Relaxed structures: GaAlNAs

The Al and Ga atoms of GaAlNAs were arranged in different patterns on the sites that they share. All patterns used one cell of 16 atoms with 8 of these sites, and the atoms and the lattice relaxed.

GaAlNAs (Cm), Cm order with 58% unlike pairs, relaxed in PBEsol (VASP):
{"group": "Cm", "cell": {"a": 11.59, "b": 7.11, "c": 8.465, "beta": 132.97}, "sites": [["Al", "2a", 0.079, 0, 0.1117], ["Al", "2a", 0.2063, 0, 0.8707], ["Al", "4b", 0.3326, 0.2492, 0.7171], ["As", "4b", 0.0164, 0.2467, 0.664], ["As", "4b", 0.1016, 0.2449, 0.326], ["Ga", "2a", 0.081, 0.5, 0.1261], ["Ga", "2a", 0.1986, 0.5, 0.8613], ["Ga", "4b", 0.3714, 0.2506, 0.28], ["N", "2a", 0.2539, 0, 0.1339], ["N", "2a", 0.258, 0.5, 0.141], ["N", "2a", 0.3565, 0, 0.8426], ["N", "2a", 0.3624, 0.5, 0.8439]]}

GaAlNAs (Cm), Cm order with 50% unlike pairs, relaxed in PBEsol (VASP):
{"group": "Cm", "cell": {"a": 11.589, "b": 7.116, "c": 8.451, "beta": 132.84}, "sites": [["Al", "2a", 0.0856, 0, 0.7204], ["Al", "2a", 0.1099, 0, 0.2729], ["Al", "4b", 0.455, 0.2472, 0.8692], ["As", "2a", 0.2659, 0, 0.6633], ["As", "2a", 0.2702, 0.5, 0.6628], ["As", "2a", 0.3446, 0, 0.3231], ["As", "2a", 0.3541, 0.5, 0.3285], ["Ga", "2a", 0.0835, 0.5, 0.7054], ["Ga", "2a", 0.1216, 0.5, 0.2787], ["Ga", "4b", 0.3306, 0.2485, 0.1223], ["N", "4b", 0.009, 0.2445, 0.1382], ["N", "4b", 0.1075, 0.246, 0.8454]]}
